Computed properties of Cs4TlI4Cl (I4)

This crystal was modelled from Cs4TlCl5 (I4) by replacing 80% of the Cl by I in an ordered pattern.

Method
r2SCAN: meta-GGA DFT (our DFT code), gave the structure
HSE06: hybrid DFT (VASP), at the r2SCAN geometry
PBEsol: plane-wave DFT (our DFT code), relaxed for itself

Computing times, on virtual CPUs of a shared AMD EPYC server
Method | k-points | One run
r2SCAN (our DFT code) | 4×4×4 | 1.8 min on 1 CPU
PBEsol (our DFT code) | 4×4×4 | 48 s on 1 CPU
r2SCAN+SOC (our DFT code) | 4×4×4 | 63 s on 4 CPUs
HSE06 (VASP) | 2×2×2 | not given
HISS+SOC (our DFT code) | 2×2×2 | 2.2 min on 4 CPUs
One run is the wall time to compute the 10-atom cell from scratch, at fixed geometry with those k-points, plus any analysis of its bands, orbitals and charges, which differs between methods.

Spin-orbit coupling is left out of the properties listed below, though the crystal holds I and Tl. The formation energy's elemental references include the I2 molecule.

Properties
Band gap (eV): r2SCAN gives 4.14, HSE06 gives 4.62, PBEsol gives 3.71
Formation energy (eV/atom): r2SCAN gives −1.749, PBEsol gives −1.563
Volume per atom (Å³): r2SCAN gives 53.57, PBEsol gives 50.60
Bulk modulus (GPa): PBEsol gives 11
Mean electronic permittivity: r2SCAN gives 2.84, PBEsol gives 3.14

In r2SCAN the gap is nearly direct; the valence edge is mainly I p; the conduction edge is mainly Tl p.

Stability
At 0 K, r2SCAN finds a vibration that is very soft or unstable. Its r2SCAN energy of mixing from Cs4TlCl5 and Cs4TlI5 in the I4 structure is +3 meV/atom.

Structure
The crystal is tetragonal (I4). Its primitive cell in extended XYZ format, in Å:
10
Lattice="-5.8864 -3.865 5.8864 5.8864 -3.865 -5.8864 5.8864 3.865 5.8864" pbc="T T T"
Cl 0 -7.164 0
I 3.389 -3.866 1.04
I 6.926 -0.001 2.497
I 2.497 -0.001 4.846
I -1.04 -3.866 3.389
Cs 3.307 0.008 1.061
Cs 1.061 0.008 8.465
Cs 2.579 -3.857 4.825
Cs 4.825 -3.857 -2.579
Tl 0 -4.173 0